Relaxed structures from a DFT study of Ti on Hf's site in HfO2 (Pca21)

They can include metastable forms and reference structures, such as a clean host or a free molecule. Learned potentials proposed many of the starting structures, and made any amorphous part.

A periodic cell (Hf31O64Ti), relaxed in r2SCAN:
96
Lattice="10.4923 0 0 5.2462 -10.0601 0 5.2462 0 -10.1175" pbc="T T T"
Hf 15.909 -8.888 -10.107
Ti 10.7 -8.829 -10.093
Hf 13.283 -6.209 -10.097
Hf 18.528 -6.226 -10.082
Hf 10.67 -3.855 -10.102
Hf 15.908 -3.857 -10.107
Hf 8.025 -1.17 -10.098
O 14.542 -9.878 -8.853
O 19.833 -9.831 -8.905
O 11.922 -5.213 -8.836
O 17.166 -5.218 -8.847
O 9.301 -4.85 -8.842
O 14.539 -4.845 -8.842
O 6.673 -0.186 -8.841
O 11.929 -0.177 -8.847
O 11.184 -7.896 -8.373
O 16.446 -7.88 -8.312
O 8.567 -7.186 -8.278
O 13.82 -7.207 -8.301
O 5.959 -2.852 -8.31
O 11.205 -2.849 -8.309
O 8.58 -2.177 -8.307
O 13.831 -2.152 -8.306
Hf 12.938 -8.891 -7.592
Hf 18.2 -8.879 -7.584
Hf 10.329 -6.21 -7.576
Hf 15.565 -6.207 -7.57
Hf 7.7 -3.854 -7.572
Hf 12.949 -3.84 -7.574
Hf 10.326 -1.172 -7.577
Hf 5.086 -1.147 -7.613
O 9.079 -9.872 -6.34
O 14.319 -9.872 -6.328
O 6.448 -5.215 -6.314
O 11.696 -5.21 -6.312
O 9.075 -4.846 -6.314
O 14.315 -4.843 -6.312
O 6.452 -0.183 -6.32
O 11.702 -0.188 -6.313
O 7.165 -7.886 -5.783
O 12.395 -7.872 -5.806
O 9.786 -7.21 -5.779
O 15.031 -7.208 -5.771
O 7.166 -2.857 -5.773
O 12.409 -2.85 -5.777
O 4.543 -2.169 -5.786
O 9.789 -2.175 -5.783
Hf 15.915 -8.887 -5.05
Hf 8.047 -1.174 -5.052
Hf 13.297 -1.173 -5.053
Hf 10.665 -8.888 -5.046
Hf 8.042 -6.209 -5.047
Hf 13.287 -6.208 -5.046
Hf 10.666 -3.851 -5.039
Hf 5.415 -3.845 -5.049
O 9.285 -9.876 -3.793
O 14.537 -9.876 -3.8
O 6.664 -5.222 -3.78
O 11.917 -5.217 -3.784
O 9.29 -4.853 -3.786
O 14.543 -4.851 -3.782
O 6.666 -0.19 -3.791
O 11.914 -0.196 -3.766
O 5.955 -7.882 -3.26
O 11.197 -7.882 -3.256
O 3.331 -2.189 -3.259
O 8.579 -2.181 -3.255
O 8.565 -7.212 -3.239
O 13.828 -7.213 -3.236
O 5.952 -2.858 -3.244
O 11.199 -2.858 -3.236
Hf 7.675 -8.884 -2.499
Hf 12.946 -8.895 -2.519
Hf 5.084 -6.212 -2.527
Hf 10.315 -6.211 -2.516
Hf 7.699 -3.851 -2.515
Hf 12.94 -3.862 -2.511
Hf 5.063 -1.181 -2.52
Hf 10.314 -1.159 -2.501
O 9.048 -9.893 -1.26
O 14.286 -9.905 -1.288
O 11.686 -5.219 -1.252
O 9.064 -4.853 -1.254
O 6.427 -0.185 -1.259
O 6.44 -5.236 -1.246
O 3.824 -4.911 -1.248
O 1.142 -0.126 -1.211
O 7.143 -7.906 -0.678
O 12.41 -7.885 -0.719
O 4.578 -7.327 -0.676
O 9.77 -7.221 -0.724
O 7.163 -2.855 -0.719
O 1.913 -2.845 -0.729
O 4.525 -2.198 -0.73
O 9.782 -2.191 -0.722
Hf 8.057 -1.161 0.001

A periodic cell (Hf31O64Ti, charge +2), relaxed in r2SCAN:
96
Lattice="10.4923 0 0 5.2462 -10.0601 0 5.2462 0 -10.1175" pbc="T T T"
Hf 15.91 -8.874 -10.107
Hf 13.324 -6.073 -10.072
Hf 10.654 -3.871 -10.097
Hf 15.887 -3.8 -10.099
Hf 13.265 -1.177 -10.103
Hf 18.365 -6.131 -10.012
Ti 10.67 -9.179 -9.929
O 14.545 -9.87 -8.86
O 6.665 -0.212 -8.855
O 19.82 -9.919 -8.842
O 11.877 -5.226 -8.834
O 17.105 -5.172 -8.806
O 9.25 -4.841 -8.838
O 14.506 -4.819 -8.836
O 11.924 -0.151 -8.845
O 16.46 -7.824 -8.358
O 8.62 -7.248 -8.421
O 11.172 -7.967 -8.343
O 13.802 -7.197 -8.329
O 5.943 -2.849 -8.285
O 11.179 -2.848 -8.323
O 8.567 -2.156 -8.305
O 13.798 -2.169 -8.286
Hf 12.937 -8.868 -7.573
Hf 18.184 -8.869 -7.574
Hf 10.317 -6.235 -7.59
Hf 10.314 -1.171 -7.568
Hf 15.534 -6.2 -7.544
Hf 7.702 -3.821 -7.54
Hf 12.905 -3.839 -7.549
Hf 5.064 -1.214 -7.521
O 9.054 -9.879 -6.324
O 14.311 -9.87 -6.32
O 6.436 -5.206 -6.31
O 11.672 -5.222 -6.302
O 9.063 -4.864 -6.317
O 14.292 -4.843 -6.305
O 6.448 -0.181 -6.32
O 11.687 -0.181 -6.316
O 7.141 -7.864 -5.846
O 12.394 -7.867 -5.794
O 9.759 -7.231 -5.82
O 15.007 -7.203 -5.781
O 12.381 -2.854 -5.773
O 7.152 -2.837 -5.763
O 4.517 -2.175 -5.755
O 9.77 -2.184 -5.778
Hf 10.665 -8.883 -5.056
Hf 15.898 -8.881 -5.067
Hf 8.037 -6.217 -5.062
Hf 5.411 -3.845 -5.053
Hf 13.267 -1.186 -5.055
Hf 13.27 -6.202 -5.027
Hf 10.649 -3.857 -5.03
Hf 8.041 -1.157 -5.04
O 9.269 -9.873 -3.8
O 14.536 -9.861 -3.777
O 6.666 -5.198 -3.801
O 11.912 -5.217 -3.758
O 9.275 -4.851 -3.781
O 14.535 -4.818 -3.78
O 6.653 -0.181 -3.788
O 11.898 -0.2 -3.784
O 6.036 -7.851 -3.361
O 11.217 -7.864 -3.261
O 8.586 -7.228 -3.271
O 13.896 -7.219 -3.214
O 11.205 -2.858 -3.213
O 5.955 -2.848 -3.248
O 3.314 -2.177 -3.239
O 8.585 -2.149 -3.227
Hf 7.706 -8.928 -2.598
Hf 5.163 -6.171 -2.632
Hf 12.95 -8.879 -2.521
Hf 10.3 -6.206 -2.525
Hf 12.941 -3.866 -2.499
Hf 7.699 -3.822 -2.523
Hf 5.069 -1.177 -2.533
Hf 10.317 -1.152 -2.503
O 9.043 -9.861 -1.262
O 6.468 -5.193 -1.272
O 6.438 -0.173 -1.254
O 14.334 -9.824 -1.204
O 11.638 -5.207 -1.224
O 3.842 -5.105 -1.231
O 9.083 -4.793 -1.249
O 1.203 -0.154 -1.213
O 6.938 -7.757 -0.76
O 5.452 -7.541 -0.846
O 4.516 -2.226 -0.759
O 12.451 -7.838 -0.737
O 9.656 -7.241 -0.741
O 1.935 -2.889 -0.692
O 7.158 -2.853 -0.705
O 9.788 -2.129 -0.698
Hf 2.82 -1.193 0

A periodic cell (Hf31O64Ti, charge -2, atomic moments summing to 1.7 μB), relaxed in r2SCAN:
96
Lattice="10.4923 0 0 5.2462 -10.0601 0 5.2462 0 -10.1175" pbc="T T T"
Ti 10.719 -8.895 -10.066
Hf 18.576 -6.232 -10.115
Hf 15.918 -3.865 -10.099
Hf 10.654 -3.838 -10.109
Hf 13.309 -1.146 -10.108
O 14.502 -9.873 -8.864
O 11.91 -5.212 -8.851
O 11.866 -0.208 -8.862
O 19.703 -9.879 -8.827
O 17.153 -5.231 -8.846
O 9.29 -4.841 -8.846
O 14.529 -4.846 -8.845
O 6.649 -0.273 -8.781
O 16.442 -7.901 -8.305
O 8.566 -7.189 -8.28
O 13.832 -7.213 -8.321
O 5.937 -2.882 -8.284
O 11.198 -2.861 -8.293
O 8.58 -2.191 -8.298
O 13.826 -2.192 -8.304
O 11.23 -7.871 -8.236
Hf 12.9 -8.888 -7.599
Hf 18.205 -8.91 -7.616
Hf 10.325 -6.222 -7.584
Hf 15.569 -6.21 -7.596
Hf 7.692 -3.862 -7.583
Hf 12.945 -3.858 -7.581
Hf 10.302 -1.172 -7.597
Hf 5.072 -1.137 -7.614
O 9.079 -9.869 -6.309
O 14.322 -9.879 -6.337
O 6.443 -5.222 -6.315
O 11.698 -5.216 -6.315
O 9.069 -4.841 -6.31
O 14.322 -4.845 -6.319
O 6.445 -0.187 -6.288
O 11.709 -0.199 -6.34
O 7.175 -7.889 -5.797
O 9.799 -7.197 -5.761
O 15.031 -7.206 -5.796
O 7.167 -2.857 -5.771
O 12.416 -2.86 -5.765
O 4.54 -2.175 -5.77
O 9.794 -2.171 -5.778
O 12.423 -7.893 -5.747
Hf 15.922 -8.888 -5.081
Hf 8.048 -1.169 -5.051
Hf 10.668 -8.883 -5.036
Hf 8.04 -6.211 -5.044
Hf 13.298 -6.206 -5.044
Hf 5.421 -3.855 -5.041
Hf 10.663 -3.85 -5.043
Hf 13.296 -1.171 -5.047
O 9.295 -9.889 -3.794
O 14.546 -9.863 -3.813
O 6.694 -5.189 -3.789
O 11.918 -5.212 -3.791
O 14.547 -4.853 -3.781
O 9.305 -4.847 -3.786
O 6.68 -0.183 -3.777
O 11.899 -0.173 -3.811
O 5.96 -7.852 -3.32
O 8.593 -7.215 -3.265
O 13.815 -7.207 -3.255
O 8.588 -2.179 -3.265
O 11.2 -7.888 -3.235
O 11.199 -2.851 -3.236
O 5.952 -2.841 -3.245
O 3.328 -2.175 -3.24
Hf 7.654 -8.873 -2.489
Hf 12.967 -8.896 -2.505
Hf 5.071 -6.24 -2.466
Hf 10.32 -6.208 -2.518
Hf 12.94 -3.852 -2.507
Hf 7.704 -3.838 -2.516
Hf 5.074 -1.16 -2.513
Hf 10.335 -1.137 -2.489
O 14.276 -9.951 -1.319
O 9.097 -9.844 -1.266
O 6.444 -5.175 -1.262
O 11.702 -5.225 -1.266
O 3.828 -4.806 -1.255
O 9.067 -4.848 -1.264
O 1.301 -0.278 -1.287
O 6.438 -0.18 -1.26
O 7.186 -7.816 -0.807
O 12.4 -7.9 -0.706
O 4.503 -7.163 -0.744
O 9.804 -7.187 -0.711
O 1.925 -2.887 -0.687
O 7.156 -2.836 -0.716
O 4.529 -2.154 -0.711
O 9.787 -2.201 -0.714
Hf 10.651 -8.887 -0.002
Hf 8.021 -6.212 -0.002
Hf 2.756 -1.139 -0.002

A periodic cell (Hf31O64Ti, charge -1, atomic moments summing to 0.9 μB), relaxed in r2SCAN:
96
Lattice="10.4923 0 0 5.2462 -10.0601 0 5.2462 0 -10.1175" pbc="T T T"
Ti 10.706 -8.857 -10.072
Hf 15.901 -8.891 -10.114
Hf 13.271 -6.218 -10.101
Hf 18.555 -6.232 -10.098
Hf 10.662 -3.85 -10.105
Hf 15.913 -3.864 -10.104
Hf 13.302 -1.156 -10.116
O 14.52 -9.873 -8.859
O 19.754 -9.856 -8.87
O 11.894 -0.193 -8.858
O 11.921 -5.203 -8.844
O 17.16 -5.218 -8.844
O 9.295 -4.842 -8.841
O 14.54 -4.844 -8.841
O 6.657 -0.181 -8.846
O 11.222 -7.859 -8.278
O 16.447 -7.891 -8.307
O 8.569 -7.188 -8.276
O 13.834 -7.204 -8.302
O 11.201 -2.853 -8.301
O 5.954 -2.849 -8.306
O 8.574 -2.175 -8.304
O 13.826 -2.17 -8.303
Hf 12.923 -8.88 -7.591
Hf 18.203 -8.897 -7.603
Hf 10.328 -6.21 -7.575
Hf 15.575 -6.206 -7.581
Hf 7.698 -3.856 -7.577
Hf 12.949 -3.849 -7.576
Hf 10.312 -1.17 -7.59
Hf 5.075 -1.138 -7.616
O 9.08 -9.87 -6.328
O 14.324 -9.874 -6.331
O 6.445 -5.214 -6.314
O 11.698 -5.212 -6.313
O 9.067 -4.842 -6.307
O 14.32 -4.844 -6.313
O 6.451 -0.186 -6.319
O 11.706 -0.192 -6.331
O 7.168 -7.888 -5.786
O 12.413 -7.888 -5.764
O 9.793 -7.2 -5.76
O 15.034 -7.206 -5.78
O 7.164 -2.857 -5.771
O 12.411 -2.857 -5.768
O 4.541 -2.172 -5.783
O 9.791 -2.174 -5.784
Hf 15.917 -8.891 -5.064
Hf 8.047 -1.174 -5.053
Hf 13.296 -1.173 -5.053
Hf 10.665 -8.889 -5.046
Hf 8.037 -6.21 -5.041
Hf 13.292 -6.206 -5.044
Hf 5.418 -3.85 -5.044
Hf 10.661 -3.852 -5.04
O 9.291 -9.887 -3.797
O 14.541 -9.874 -3.809
O 6.676 -5.209 -3.782
O 11.916 -5.217 -3.788
O 9.297 -4.854 -3.783
O 14.543 -4.857 -3.78
O 6.671 -0.188 -3.79
O 11.907 -0.185 -3.797
O 5.955 -7.877 -3.273
O 3.329 -2.185 -3.251
O 8.583 -2.187 -3.263
O 11.193 -7.891 -3.243
O 8.573 -7.214 -3.24
O 13.817 -7.21 -3.245
O 5.951 -2.853 -3.243
O 11.199 -2.857 -3.236
Hf 7.668 -8.89 -2.495
Hf 12.954 -8.898 -2.515
Hf 5.069 -6.232 -2.488
Hf 10.317 -6.213 -2.514
Hf 7.701 -3.851 -2.515
Hf 12.94 -3.861 -2.511
Hf 5.071 -1.175 -2.518
Hf 10.324 -1.152 -2.497
O 9.078 -9.873 -1.266
O 14.28 -9.929 -1.31
O 6.443 -5.218 -1.252
O 11.692 -5.224 -1.26
O 3.824 -4.856 -1.251
O 9.063 -4.856 -1.254
O 1.235 -0.216 -1.262
O 6.432 -0.185 -1.264
O 7.168 -7.891 -0.721
O 12.4 -7.895 -0.712
O 4.518 -7.235 -0.707
O 9.783 -7.205 -0.712
O 1.921 -2.872 -0.707
O 7.156 -2.85 -0.719
O 4.528 -2.178 -0.72
O 9.784 -2.196 -0.716
Hf 2.767 -1.158 -0.001

A periodic cell (Hf63O128Ti), relaxed in r2SCAN:
192
Lattice="0 10.0601 10.1175 0 10.0601 -10.1175 -10.4923 10.0601 0" pbc="T T T"
O -1.154 10.294 -8.908
O -3.825 14.898 -8.854
O -6.451 15.275 -8.849
O -9.066 19.938 -8.843
O -1.931 12.937 -8.277
O -7.163 17.948 -8.302
Hf -0.162 8.916 -7.615
Hf -2.789 11.24 -7.587
Hf -5.422 13.914 -7.576
Hf -8.044 16.265 -7.578
O -1.413 10.249 -6.344
O -4.042 14.904 -6.322
O -6.666 15.273 -6.318
O -9.285 19.938 -6.324
O -0.703 7.891 -5.784
O -3.331 12.231 -5.775
O -5.955 12.915 -5.768
O -0.705 12.912 -5.782
O -8.575 17.263 -5.771
O -3.331 17.263 -5.776
O -5.953 17.946 -5.773
O -8.59 22.306 -5.801
Hf -2.444 8.886 -5.06
Hf -2.452 13.914 -5.053
Hf -10.325 16.274 -5.052
Hf -7.696 18.947 -5.053
Hf -10.32 21.293 -5.055
Hf -5.074 11.229 -5.048
Hf -7.701 13.912 -5.045
Hf -5.075 16.263 -5.049
O -1.198 5.21 -3.783
O -3.828 9.87 -3.795
O -6.453 10.247 -3.787
O -1.207 10.242 -3.801
O -9.081 14.899 -3.784
O -3.83 14.903 -3.792
O -6.454 15.273 -3.789
O -1.207 15.273 -3.792
O -9.078 19.933 -3.795
O -3.831 19.932 -3.794
O -6.455 20.305 -3.794
O -9.077 24.964 -3.791
O -1.916 7.875 -3.252
O -1.919 17.947 -3.252
O -4.543 12.233 -3.243
O -7.173 12.915 -3.231
O -1.917 12.911 -3.248
O -9.786 17.262 -3.242
O -4.544 17.263 -3.245
O -7.168 17.942 -3.246
O -9.786 22.293 -3.25
O -7.168 22.974 -3.249
Hf -0.161 3.847 -2.525
Hf -2.791 6.193 -2.512
Hf -5.422 8.881 -2.519
Hf -0.177 8.881 -2.525
Hf -8.06 11.239 -2.497
Hf -2.8 11.232 -2.524
Hf -5.423 13.914 -2.519
Hf -0.174 13.914 -2.522
Hf -8.042 16.262 -2.52
Hf -2.796 16.268 -2.52
Hf -5.423 18.945 -2.523
Hf -8.045 21.293 -2.522
O -4.047 9.873 -1.261
O -6.68 10.238 -1.26
O -1.421 10.239 -1.267
O -9.292 14.883 -1.254
O -4.046 14.903 -1.259
O -6.668 15.273 -1.26
O -1.421 15.271 -1.262
O -9.293 19.928 -1.263
O -4.061 19.94 -1.264
O -6.672 20.304 -1.262
O -9.289 24.966 -1.261
O -1.416 5.15 -1.25
O -0.67 2.741 -0.671
O -3.324 7.195 -0.714
O -5.952 7.885 -0.711
O -0.713 7.866 -0.725
O -8.595 12.22 -0.677
O -3.332 12.234 -0.716
O -5.965 12.905 -0.716
O -0.709 12.913 -0.716
O -8.577 17.256 -0.715
O -3.332 17.271 -0.719
O -5.959 17.943 -0.717
O -0.713 17.934 -0.719
O -8.579 22.294 -0.716
O -3.329 22.295 -0.713
O -5.957 22.974 -0.717
O -8.583 27.344 -0.728
Hf -2.46 3.836 0.032
Hf -5.078 6.204 0.006
Hf -7.711 8.896 0.017
Hf -2.451 8.882 0.007
Hf -5.074 11.234 0.01
Ti -10.279 11.293 0.032
Hf -7.699 13.913 0.018
Hf -2.452 13.916 0.01
Hf -10.318 16.257 0.011
Hf -5.071 16.267 0.009
Hf -7.699 18.942 0.009
Hf -2.439 18.967 -0.003
Hf -10.321 21.293 0.007
Hf -5.079 21.294 0.008
Hf -7.699 23.976 0.009
Hf -10.321 26.327 0.008
O -1.196 5.21 1.27
O -3.827 9.873 1.266
O -6.447 10.247 1.269
O -1.206 10.242 1.262
O -9.073 14.904 1.272
O -3.824 14.91 1.27
O -6.448 15.275 1.269
O -1.206 15.282 1.27
O -9.075 19.933 1.269
O -3.818 19.944 1.265
O -6.449 20.303 1.267
O -9.075 24.964 1.27
O -4.539 7.201 1.814
O -1.915 7.882 1.81
O -9.797 12.225 1.755
O -4.539 12.236 1.812
O -7.165 12.918 1.818
O -1.916 12.916 1.815
O -9.785 17.264 1.811
O -4.536 17.268 1.815
O -7.162 17.945 1.815
O -1.911 17.973 1.814
O -9.788 22.292 1.815
O -4.54 22.299 1.811
O -7.164 22.974 1.815
O -9.782 27.332 1.809
Hf -0.169 3.85 2.536
Hf -2.794 6.203 2.539
Hf -5.416 8.883 2.538
Hf -0.172 8.884 2.537
Hf -8.043 11.229 2.525
Hf -2.794 11.234 2.538
Hf -5.414 13.919 2.542
Hf -0.172 13.916 2.54
Hf -8.041 16.266 2.542
Hf -2.788 16.279 2.537
Hf -5.415 18.947 2.54
Hf -8.041 21.293 2.539
O -1.416 5.215 3.796
O -4.042 9.877 3.795
O -6.666 10.247 3.791
O -1.415 10.246 3.79
O -9.29 14.907 3.798
O -4.037 14.907 3.799
O -6.662 15.278 3.798
O -1.418 15.278 3.8
O -9.285 19.931 3.804
O -4.037 19.934 3.793
O -6.661 20.306 3.797
O -9.29 24.966 3.801
O -0.708 7.885 4.338
O -3.329 12.236 4.345
O -5.953 12.917 4.345
O -0.707 12.915 4.346
O -8.574 17.267 4.347
O -3.329 17.267 4.342
O -5.95 17.947 4.347
O -8.574 22.293 4.34
Hf -2.449 8.886 5.065
Hf -5.076 11.235 5.068
Hf -7.7 13.917 5.063
Hf -2.448 13.916 5.072
Hf -10.32 16.27 5.073
Hf -5.071 16.265 5.071
Hf -7.694 18.949 5.074
Hf -10.318 21.293 5.066
O -1.207 10.249 6.314
O -3.825 14.903 6.329
O -6.452 15.274 6.325
O -9.073 19.931 6.35
O -4.545 12.236 6.87
O -1.908 12.916 6.889
O -9.791 17.269 6.877
O -4.536 17.257 6.881
O -7.159 17.942 6.871
O -9.782 22.302 6.86
Hf -0.182 8.906 7.619
Hf -2.793 11.227 7.598
Hf -5.42 13.914 7.596
Hf -8.049 16.267 7.593
O -1.453 10.216 8.824
O -4.046 14.9 8.858
O -6.669 15.277 8.855
O -9.347 20.001 8.9

A periodic cell (Hf63O128Ti, charge +2), relaxed in r2SCAN:
192
Lattice="0 10.0601 10.1175 0 10.0601 -10.1175 -10.4923 10.0601 0" pbc="T T T"
O -9.079 19.895 -8.859
O -1.151 10.19 -8.838
O -3.867 14.943 -8.81
O -6.459 15.278 -8.844
O -1.863 12.871 -8.408
O -7.163 17.942 -8.326
Hf -2.79 11.247 -7.561
Hf -5.438 13.92 -7.564
Hf -8.037 16.255 -7.587
Hf -0.167 8.818 -7.523
O -1.427 10.227 -6.326
O -4.049 14.913 -6.309
O -6.672 15.269 -6.315
O -9.283 19.934 -6.33
O -0.714 7.878 -5.756
O -3.344 12.246 -5.802
O -5.958 12.908 -5.784
O -0.729 12.886 -5.822
O -8.581 17.276 -5.792
O -3.325 17.268 -5.753
O -5.955 17.943 -5.781
O -8.587 22.308 -5.803
Hf -5.076 11.234 -5.058
Hf -7.697 13.892 -5.066
Hf -2.457 13.92 -5.051
Hf -10.305 16.266 -5.07
Hf -7.689 18.953 -5.055
Hf -10.324 21.286 -5.057
Hf -2.466 8.88 -5.041
Hf -5.082 16.268 -5.038
O -1.182 5.238 -3.787
O -3.841 9.872 -3.792
O -6.467 10.249 -3.804
O -1.21 10.236 -3.796
O -9.063 14.914 -3.811
O -3.836 14.897 -3.786
O -6.456 15.265 -3.787
O -1.211 15.268 -3.797
O -9.073 19.934 -3.802
O -3.815 19.936 -3.787
O -6.439 20.312 -3.795
O -9.073 24.962 -3.799
O -4.543 12.232 -3.254
O -7.157 12.898 -3.26
O -1.917 12.901 -3.264
O -9.768 17.266 -3.257
O -9.78 22.296 -3.267
O -1.923 7.87 -3.243
O -4.537 17.264 -3.237
O -7.145 17.962 -3.248
O -1.908 17.952 -3.226
O -7.147 22.969 -3.249
Hf -0.064 3.887 -2.64
Hf -8.032 11.188 -2.608
Hf -2.774 6.184 -2.491
Hf -5.412 8.879 -2.541
Hf -0.176 8.877 -2.531
Hf -2.801 11.233 -2.517
Hf -5.424 13.912 -2.528
Hf -0.174 13.905 -2.524
Hf -8.026 16.299 -2.525
Hf -2.793 16.257 -2.529
Hf -5.4 18.961 -2.52
Hf -8.038 21.289 -2.527
O -4.057 9.864 -1.26
O -1.427 10.221 -1.262
O -6.698 10.271 -1.272
O -9.252 14.934 -1.285
O -4.044 14.89 -1.256
O -6.628 15.318 -1.261
O -1.418 15.273 -1.264
O -9.29 19.922 -1.268
O -4.009 19.953 -1.257
O -6.649 20.316 -1.267
O -9.29 24.957 -1.269
O -1.387 4.946 -1.245
O -0.733 7.813 -0.757
O -8.81 12.375 -0.762
O -10.279 12.594 -0.837
O -3.307 7.164 -0.691
O -5.944 7.905 -0.73
O -3.375 12.246 -0.729
O -6.09 12.876 -0.735
O -0.725 12.897 -0.732
O -8.563 17.264 -0.702
O -3.317 17.262 -0.722
O -0.696 17.949 -0.702
O -5.934 17.965 -0.711
O -8.572 22.291 -0.726
O -3.206 22.326 -0.726
O -5.916 22.975 -0.714
O -8.581 27.328 -0.728
Hf -5.106 6.232 0.019
Hf -7.678 8.867 -0.011
Hf -2.458 8.88 0.011
Hf -5.087 11.231 0.008
Hf -2.454 13.913 0.008
Hf -7.645 14.048 0.04
Hf -10.312 16.254 0.018
Hf -5.047 16.286 0.001
Hf -2.443 18.93 0.01
Hf -7.682 18.951 0.006
Hf -10.318 21.288 0.003
Hf -5.044 21.297 0.009
Hf -7.693 23.968 0.002
Hf -10.321 26.305 0.002
Hf -2.596 3.928 0.102
Ti -10.305 10.931 0.19
O -1.228 5.21 1.267
O -3.836 9.88 1.26
O -6.469 10.25 1.261
O -1.202 10.233 1.26
O -9.093 14.89 1.273
O -3.836 14.902 1.275
O -6.458 15.295 1.264
O -1.207 15.268 1.265
O -9.065 19.93 1.26
O -3.784 19.96 1.275
O -6.414 20.31 1.256
O -9.072 24.953 1.256
O -4.541 7.225 1.82
O -1.914 7.893 1.814
O -9.802 12.147 1.769
O -4.55 12.235 1.807
O -7.178 12.929 1.794
O -1.917 12.907 1.807
O -9.79 17.257 1.802
O -4.528 17.272 1.804
O -1.915 17.937 1.824
O -7.163 17.955 1.829
O -9.784 22.287 1.803
O -4.495 22.342 1.78
O -7.15 22.968 1.803
O -9.787 27.298 1.819
Hf -0.165 3.823 2.524
Hf -5.425 8.898 2.542
Hf -0.168 8.885 2.536
Hf -8.037 11.249 2.544
Hf -2.795 11.231 2.535
Hf -0.169 13.907 2.53
Hf -2.795 16.253 2.544
Hf -5.408 18.943 2.539
Hf -8.033 21.287 2.523
Hf -2.793 6.243 2.576
Hf -5.413 13.912 2.552
Hf -8.05 16.279 2.558
O -1.417 5.193 3.787
O -4.036 9.876 3.798
O -1.411 10.245 3.795
O -6.662 10.25 3.795
O -9.296 14.897 3.79
O -4.036 14.895 3.814
O -6.663 15.272 3.793
O -1.415 15.269 3.802
O -9.276 19.917 3.793
O -4.043 19.941 3.797
O -6.658 20.297 3.788
O -9.282 24.957 3.789
O -0.711 7.873 4.334
O -3.316 12.238 4.345
O -5.951 12.907 4.337
O -0.699 12.916 4.342
O -8.579 17.253 4.342
O -3.332 17.262 4.341
O -5.946 17.938 4.348
O -8.567 22.282 4.302
Hf -7.688 18.927 5.047
Hf -10.314 21.287 5.038
Hf -2.438 8.892 5.078
Hf -5.059 11.236 5.075
Hf -7.694 13.917 5.066
Hf -2.436 13.908 5.08
Hf -10.327 16.254 5.067
Hf -5.062 16.26 5.079
O -1.184 10.243 6.341
O -6.441 15.27 6.325
O -9.07 19.906 6.329
O -3.799 14.898 6.354
O -9.703 22.315 6.758
O -4.492 12.244 6.877
O -1.818 12.899 6.902
O -9.788 17.263 6.873
O -4.514 17.252 6.891
O -7.151 17.94 6.866
Hf -0.167 8.881 7.616
Hf -2.752 11.234 7.597
Hf -5.413 13.911 7.596
Hf -8.046 16.258 7.588
O -1.377 10.272 8.913
O -4.071 14.921 8.888
O -6.672 15.279 8.858
O -9.286 19.975 8.896
